Zr3WAu2Si3 (Amm2)

This crystal was built from ZrRuSi (P-62m) by replacing Ru by Au, then replacing 33.3% of the Au by W in an ordered pattern.

PBEsol: plane-wave DFT (GPAW), gave the structure
MACE-MPA-0: machine-learned potential, relaxed for itself
r2SCAN: meta-GGA DFT (VASP), at the PBEsol geometry
PBE: plane-wave DFT (VASP), relaxed for itself

Computing times, on virtual CPUs of a shared server
Method | k-points | One run
PBEsol (GPAW) | 5×5×7 | 3 min on 2 CPUs
PBE (VASP) | 5×5×7 | not given
r2SCAN (VASP) | 5×5×7 | not given
MACE-MPA-0 | n/a | under 1 s on 1 CPU
One run is the wall time to compute the 9-atom cell from scratch, at fixed geometry with those k-points, plus any analysis of its bands, orbitals and charges, which differs between methods.

The density of states is a broadened average over interpolated bands, and can be 20% or more from the value at the Fermi level itself.

data_Zr3WAu2Si3
_symmetry_space_group_name_H-M 'Amm2'
_symmetry_Int_Tables_number 38
_cell_length_a 3.724
_cell_length_b 12.044
_cell_length_c 6.752
_cell_angle_alpha 90
_cell_angle_beta 90
_cell_angle_gamma 90
loop_
_atom_site_label
_atom_site_fract_x
_atom_site_fract_y
_atom_site_fract_z
Si1 0.5 0 0.0041
Si2 0 0.3392 0.0003
Zr1 0.5 0.2991 0.2943
Zr2 0.5 0 0.412
W1 0 0 0.7506
Au1 0 0.1347 0.122

At 0 K, MACE-MPA-0 finds it unstable, with imaginary vibration in a supercell of 72 atoms (down to 37i cm⁻¹). Its PBEsol energy of mixing from ZrAuSi and ZrWSi in the P-62m structure is −61 meV/atom.

Formation energy (eV/atom): PBEsol gives −0.741, MACE-MPA-0 gives −0.623, PBE gives −0.667
Volume per atom (Å³): PBEsol gives 16.83, MACE-MPA-0 gives 17.19, PBE gives 17.30
Bulk modulus (GPa): MACE-MPA-0 gives 146
Density of states within 0.4 eV of E_F (states/eV per atom): PBEsol gives 0.36, r2SCAN gives 0.31, PBE gives 0.37

It has no band gap in PBEsol.